Trigonal Cd2Zn3Ga3 from first principles

This crystal was derived from Ag2Zn3Al3 (R32) by replacing Al by Ga, then replacing Ag by Cd.

How was it computed?
We optimised the atoms and lattice with plane-wave PBEsol in VASP, keeping the symmetry. For comparison we relaxed it with the hybrid HSE06 (our DFT code), the machine-learned potential PET-OMAD-S and r2SCAN (our DFT code).

Computing times, on virtual CPUs of a shared AMD EPYC server
Method | k-points | One run
PBEsol (VASP) | 7×7×7 | not given
r2SCAN (our DFT code) | 7×7×7 | 45 s on 1 CPU
HSE06 (our DFT code) | 6×6×6 | 64 s on 6 CPUs
PET-OMAD-S | n/a | under 1 s on 1 CPU
One run is the wall time to compute the 8-atom cell from scratch, at fixed geometry with those k-points, plus any analysis of its bands, orbitals and charges, which differs between methods.

HSE06 tends to make a metal's bands too wide and its moments too large, so a GGA is often nearer to measurement. The density of states is a broadened average over interpolated bands, and can be 20% or more from the value at the Fermi level itself.

Where are the atoms?
The crystal is trigonal (R32). Its primitive cell in POSCAR format:
Cd2Zn3Ga3
1.0
3.6038 2.0807 3.1327
-3.6038 2.0807 3.1327
0 -4.1613 3.1327
Ga Zn Cd
3 3 2
Direct
0.255 0.745 0.5
0.5 0.255 0.745
0.745 0.5 0.255
0.2403 0.7597 0
0 0.2403 0.7597
0.7597 0 0.2403
0.2482 0.2482 0.2482
0.7518 0.7518 0.7518

What does the calculation predict?
Property | PBEsol | HSE06 | PET-OMAD-S | r2SCAN
Formation energy (eV/atom) | 0.101 | 0.093 | 0.081 | 0.154
Volume per atom (Å³) | 17.62 | 18.56 | 17.56 | 17.87
Bulk modulus (GPa) | n/a | n/a | 63 | n/a
Density of states at E_F (states/eV per atom) | 0.34 | 0.26 | n/a | 0.33
Highest phonon at Γ (cm⁻¹) | n/a | n/a | 202 | 196

It has no band gap in PBEsol. It has none in HSE06 either.

What is known of its stability?
At 0 K, PBEsol in our DFT code finds no imaginary vibration at the zone centre, though PET-OMAD-S finds it unstable, with imaginary vibration in a supercell of 64 atoms (down to 25i cm⁻¹). In PBEsol it is unstable against its elements.